Monoclinic LiH3NBr from first principles

This crystal was built from LiH3NI (P21) by replacing I by Br.

Method
HSE06+D3: hybrid DFT (VASP), gave the structure
r2SCAN+D3(BJ): meta-GGA DFT (VASP), relaxed for itself
MACE-MPA-0+D3(BJ): machine-learned potential, relaxed for itself

Computing times, on virtual CPUs of a shared Intel Xeon server
Method | k-points | One run
HSE06+D3 (VASP) | 4×3×3 | not given
r2SCAN+D3(BJ) (VASP) | 6×4×4 | not given
rSCAN (Quantum ESPRESSO) | 6×4×4 | 3.4 min on 6 CPUs
OFR2 (VASP) | 6×4×4 | not given
DD-RSH-CAM (VASP) | 3×2×2 | not given
HSE06+BSE (VASP) | 6×4×4 | not given
MACE-MPA-0+D3(BJ) | n/a | under 1 s on 1 CPU
One run is the wall time to compute the 12-atom cell from scratch, at fixed geometry with those k-points, plus any analysis of its bands, orbitals and charges, which differs between methods. One run of DD-RSH-CAM (VASP) leaves out the run for its permittivity. Semilocal runs correct the energies, forces and stresses of HSE06+D3 (VASP) for a coarse k-mesh, and a single run's time leaves them out. The time of a method with +BSE in its name includes its semilocal bands and screening, but not the run whose gap it borrows.

The formation energy's elemental references include the Br2 molecule. HSE06+D3 (VASP): In tests on layered crystals, this functional mostly had a layer's own lattice within 1%, but put the layers 2 to 3% too far apart. The HSE06+D3 k-mesh is coarse, which can put its gap about 0.05 eV off.

Properties
Property | HSE06+D3 | r2SCAN+D3(BJ) | MACE-MPA-0+D3(BJ)
Band gap (eV) | 5.84 | 5.27 | n/a
Formation energy (eV/atom) | n/a | −0.932 | −0.967
Volume per atom (Å³) | 13.20 | 12.86 | 13.05
Bulk modulus (GPa) | n/a | n/a | 18
Harmonic-mean electron mass (m_e) | 0.438 | 0.444 | n/a
Harmonic-mean hole mass (m_e) | n/a | 1.46 | n/a

In HSE06+D3 the gap is direct; the valence edge is mainly Br p. The hybrid DD-RSH-CAM in the program VASP disagrees on the band gap, giving 7.83 eV. Excitons were added by the Bethe-Salpeter equation (HSE06+BSE, in VASP), on PBEsol bands moved rigidly to the gap of HSE06+D3. In tests, such excitons' binding energies lay up to 35% above those of published calculations. The ions are held still. In a polar crystal their screening weakens the real binding, at times severalfold if it is well under 1 eV. The equation's k-mesh and limited bands can put its refractive index 5% off, or 10% near the absorption edge. HSE06's gap is often 1 to 3 eV too narrow in a wide-gap crystal, and about 1 eV in a thin film, which puts the excitons too low by as much, and an index up to 15% too high. In HSE06+BSE, the lowest direct exciton's binding energy is 0.92 eV, the lowest bright exciton's energy is 4.92 eV and the mean refractive index at 589 nm is 1.80. The binding energy counts from the smallest direct gap, and that exciton is bright.

Stability
At 0 K, rev-vdW-DF2 in the program VASP finds it unstable, with imaginary vibration at the zone centre (down to 56i cm⁻¹).

Structure
The crystal is monoclinic (P21). Its primitive cell in extended XYZ format, in Å:
12
Lattice="4.0738 0 -0.0256 0 5.7271 0 -1.7998 0 6.8032" pbc="T T T"
H 0.439 3.542 1.398
H 1.835 0.679 5.38
H 0.66 4.589 0.171
H 1.614 1.726 6.606
H -0.962 1.354 6.15
H 3.236 4.217 0.628
Li 0.093 0.079 2.434
Li 2.181 2.942 4.344
N 0.096 4.411 0.998
N 2.178 1.548 5.78
Br 0.153 4.455 4.605
Br 2.121 1.591 2.172